Computed properties of Pd2AgAl (P4/mmm)

This crystal was modelled from Pd2AuAl (P4/mmm) by replacing Au by Ag.

Method
The geometry is from r2SCAN (our DFT code, 500 eV cutoff) under symmetry constraints. Values from the hybrid HSE06 (our DFT code) follow a separate relaxation.

Computing times, on virtual CPUs of a shared AMD EPYC server
Method | k-points | One run
r2SCAN (our DFT code) | 14×14×6 | 37 s on 1 CPU
MS-B86bl (VASP) | 14×14×6 | not given
LAK (VASP) | 14×14×6 | not given
HSE06 (our DFT code) | 11×11×5 | 26 s on 4 CPUs
One run is the wall time to compute the 4-atom cell from scratch, at fixed geometry with those k-points, plus any analysis of its bands, orbitals and charges, which differs between methods.

The plasma energy is the unscreened one, from the bands' slopes on the Fermi surface, which was sampled on a fine grid of its own, and not on the k-mesh. It is not the plasmon's energy, which is shifted by transitions between bands. Among metals that have been measured, Drude fits to optical data mostly come within 10% of such values for simple and noble metals. They are up to about 40% lower for transition metals and their compounds, and lower still for strongly correlated ones. The mean over directions is a root mean square. The resistivity is only the part that phonons cause in a perfect, ordered crystal, by the Boltzmann equation with harmonic phonons and no thermal expansion. In tests, half of 74 compounds measured 1.1 to 2 times r2SCAN's value, or 1.2 to 2.1 times PBEsol's, in part from their defects. A quarter measured more, carbides often several times as much, and a few about a third less than was computed. The mean over directions is the inverse of the mean conductivity, and is near a polycrystal's value. HSE06 tends to make a metal's bands too wide and its moments too large, so a GGA is often nearer to measurement.

Properties
Property | Method and value
Formation energy (eV/atom) | r2SCAN gives −0.626, HSE06 gives −0.746
Volume per atom (Å³) | r2SCAN gives 15.05, HSE06 gives 15.17
Resistivity from phonons at 300 K (mean over directions), in μΩ cm | r2SCAN gives 4.55
Drude plasma energy (mean over directions), in eV | r2SCAN gives 6.93

It has no band gap in r2SCAN. It has none in HSE06 either.

Stability
At 0 K, r2SCAN finds no imaginary vibration in a supercell of 128 atoms.

Structure
The crystal is tetragonal (P4/mmm). Its primitive cell in JSON:
{"lattice_angstrom": [[2.9166, 0.0, 0.0], [0.0, 2.9166, 0.0], [0.0, 0.0, 7.0792]], "species": ["Al", "Pd", "Pd", "Ag"], "fractional": [[0.5, 0.5, 0.5], [0.0, 0.0, 0.2832], [0.0, 0.0, 0.7168], [0.5, 0.5, 0.0]]}